Mg2TlGa (F-43m)

Mg2TlGa was built from Mg2TlIn (F-43m; itself made from NaTl by substitution) by replacing In by Ga.

Method
We optimised the atoms and lattice with plane-wave r2SCAN in our DFT code, keeping the symmetry. For comparison we relaxed it with PBE (VASP) and the machine-learned potential PET-OMat-S.

Computing times, on virtual CPUs of a shared Intel Xeon (Granite Rapids) server
Method | k-points | One run
r2SCAN (our DFT code) | 9×9×9 | 30 s on 1 CPU
r2SCAN (VASP) | 9×9×9 | not given
PBE (VASP) | 9×9×9 | not given
rSCAN (VASP) | 9×9×9 | not given
PET-OMat-S | n/a | under 1 s on 1 CPU
One run is the wall time to compute the 4-atom cell from scratch, at fixed geometry with those k-points, plus any analysis of its bands, orbitals and charges, which differs between methods.

A machine-learned potential finds that this structure, once disturbed, distorts and gains at least 61 meV per atom. The density of states is a broadened average over interpolated bands, and can be 20% or more from the value at the Fermi level itself. The Fermi velocity is from interpolated bands, which at times puts it 10 to 20% too low.

Structure
The crystal is cubic (F-43m). Its primitive cell in extended XYZ format, in Å:
4
Lattice="0 3.5608 3.5608 3.5608 0 3.5608 3.5608 3.5608 0" pbc="T T T"
Mg 0 0 0
Mg 5.341 5.341 5.341
Ga 1.78 1.78 1.78
Tl 3.561 3.561 3.561

Stability
At 0 K, PBE finds no imaginary vibration at the zone centre, though PET-OMat-S finds almost no stiffness against one strain. In r2SCAN it is unstable against its elements.

Properties
Property | Method and value
Formation energy (eV/atom) | r2SCAN gives 0.109, PBE gives 0.053, PET-OMat-S gives 0.031
Volume per atom (Å³) | r2SCAN gives 22.57, PBE gives 23.44, PET-OMat-S gives 23.00
Density of states at E_F (states/eV per atom) | r2SCAN gives 0.38, PBE gives 0.39
Highest phonon at Γ (cm⁻¹) | PBE gives 182, PET-OMat-S gives 192
Mean Fermi velocity (10⁵ m/s) | r2SCAN gives 9.9, PBE gives 9.6

It has no band gap in r2SCAN. With 12×12×12 k-points in place of 9×9×9, r2SCAN gives a mean Fermi velocity of 11.1 × 10⁵ m/s.